Relaxed structures: Sn2HfGeN4

In Sn2HfGeN4, every N atom was replaced by P, As or Sb. Each began in the structure of Sn2HfGeN4, and the atoms and the lattice relaxed within its symmetry.

Sn2HfGeN4 (Cm), relaxed in HSE06 (our DFT code):
{"group": "Cm", "cell": {"a": 9.425, "b": 5.833, "c": 5.279, "beta": 122.38}, "sites": [["Ge", "2a", 0.1173, 0, 0.1107], ["Hf", "2a", 0.3847, 0.5, 0.3821], ["N", "2a", 0.121, 0, 0.4599], ["N", "2a", 0.396, 0.5, 0.7771], ["N", "4b", 0.243, 0.2386, 0.0797], ["Sn", "2a", 0.1374, 0.5, 0.7092], ["Sn", "2a", 0.3575, 0, 0.9016]]}

Sn2HfGeN4 (Cm), relaxed in r2SCAN+D3(BJ) (our DFT code):
{"group": "Cm", "cell": {"a": 9.388, "b": 5.82, "c": 5.267, "beta": 122.54}, "sites": [["Ge", "2a", 0.1174, 0, 0.1111], ["Hf", "2a", 0.3846, 0.5, 0.3822], ["N", "2a", 0.1221, 0, 0.4619], ["N", "2a", 0.3947, 0.5, 0.7764], ["N", "4b", 0.2432, 0.2386, 0.0794], ["Sn", "2a", 0.1348, 0.5, 0.7055], ["Sn", "2a", 0.36, 0, 0.9039]]}

Sn2HfGeN4 (Cm), relaxed in r2SCAN-L (VASP):
{"group": "Cm", "cell": {"a": 9.462, "b": 5.857, "c": 5.295, "beta": 122.42}, "sites": [["Ge", "2a", 0.1172, 0, 0.1112], ["Hf", "2a", 0.3843, 0.5, 0.3815], ["N", "2a", 0.1202, 0, 0.461], ["N", "2a", 0.3955, 0.5, 0.7752], ["N", "4b", 0.2441, 0.2388, 0.0818], ["Sn", "2a", 0.1359, 0.5, 0.706], ["Sn", "2a", 0.3586, 0, 0.9016]]}

Sn2HfGeP4 (Cm), unstable to distortion according to a learned potential, relaxed in HSE06 (our DFT code):
{"group": "Cm", "cell": {"a": 11.098, "b": 7.036, "c": 6.39, "beta": 122.45}, "sites": [["Ge", "2a", 0.111, 0, 0.1025], ["Hf", "2a", 0.3832, 0.5, 0.3788], ["P", "2a", 0.1273, 0, 0.4739], ["P", "2a", 0.3778, 0.5, 0.7606], ["P", "4b", 0.253, 0.2325, 0.075], ["Sn", "2a", 0.1254, 0.5, 0.7337], ["Sn", "2a", 0.3694, 0, 0.9006]]}

Sn2HfGeP4 (Cm), unstable to distortion according to a learned potential, relaxed in r2SCAN (our DFT code):
{"group": "Cm", "cell": {"a": 11.087, "b": 7.064, "c": 6.41, "beta": 122.77}, "sites": [["Ge", "2a", 0.1112, 0, 0.102], ["Hf", "2a", 0.3832, 0.5, 0.3786], ["P", "2a", 0.1274, 0, 0.4725], ["P", "2a", 0.3768, 0.5, 0.7575], ["P", "4b", 0.2534, 0.2332, 0.0765], ["Sn", "2a", 0.1248, 0.5, 0.7336], ["Sn", "2a", 0.3697, 0, 0.9028]]}

Sn2HfGeP4 (Cm), unstable to distortion according to a learned potential, relaxed in r2SCAN+D3(BJ) (our DFT code):
{"group": "Cm", "cell": {"a": 10.992, "b": 7.014, "c": 6.396, "beta": 123.5}, "sites": [["Ge", "2a", 0.1108, 0, 0.1022], ["Hf", "2a", 0.3842, 0.5, 0.3804], ["P", "2a", 0.1311, 0, 0.4758], ["P", "2a", 0.3729, 0.5, 0.7543], ["P", "4b", 0.2531, 0.2333, 0.0742], ["Sn", "2a", 0.1191, 0.5, 0.7269], ["Sn", "2a", 0.3757, 0, 0.9119]]}

Sn2HfGeP4 (Cm), unstable to distortion according to a learned potential, relaxed in r2SCAN-L (VASP):
{"group": "Cm", "cell": {"a": 11.107, "b": 7.048, "c": 6.41, "beta": 123.04}, "sites": [["Ge", "2a", 0.1109, 0, 0.1026], ["Hf", "2a", 0.3836, 0.5, 0.379], ["P", "2a", 0.1281, 0, 0.4746], ["P", "2a", 0.376, 0.5, 0.7558], ["P", "4b", 0.253, 0.2339, 0.076], ["Sn", "2a", 0.1239, 0.5, 0.7284], ["Sn", "2a", 0.3716, 0, 0.9074]]}

Sn2HfGeAs4 (Cm), unstable to distortion according to a learned potential, relaxed in HSE06 (our DFT code):
{"group": "Cm", "cell": {"a": 11.419, "b": 7.314, "c": 6.63, "beta": 122.46}, "sites": [["As", "2a", 0.1274, 0, 0.4766], ["As", "2a", 0.3734, 0.5, 0.7544], ["As", "4b", 0.2563, 0.2316, 0.0763], ["Ge", "2a", 0.1098, 0, 0.1011], ["Hf", "2a", 0.3819, 0.5, 0.3774], ["Sn", "2a", 0.1233, 0.5, 0.7391], ["Sn", "2a", 0.3716, 0, 0.8987]]}

Sn2HfGeAs4 (Cm), unstable to distortion according to a learned potential, relaxed in r2SCAN (our DFT code):
{"group": "Cm", "cell": {"a": 11.399, "b": 7.336, "c": 6.647, "beta": 122.87}, "sites": [["As", "2a", 0.1278, 0, 0.4753], ["As", "2a", 0.372, 0.5, 0.7507], ["As", "4b", 0.2568, 0.2324, 0.0779], ["Ge", "2a", 0.11, 0, 0.1006], ["Hf", "2a", 0.382, 0.5, 0.3774], ["Sn", "2a", 0.1224, 0.5, 0.7385], ["Sn", "2a", 0.3722, 0, 0.9019]]}

Sn2HfGeAs4 (Cm), unstable to distortion according to a learned potential, relaxed in r2SCAN+D3(BJ) (our DFT code):
{"group": "Cm", "cell": {"a": 11.345, "b": 7.288, "c": 6.639, "beta": 123.83}, "sites": [["As", "2a", 0.1316, 0, 0.4788], ["As", "2a", 0.368, 0.5, 0.7465], ["As", "4b", 0.2557, 0.233, 0.0756], ["Ge", "2a", 0.1096, 0, 0.101], ["Hf", "2a", 0.3837, 0.5, 0.3797], ["Sn", "2a", 0.1174, 0.5, 0.7287], ["Sn", "2a", 0.3784, 0, 0.9141]]}
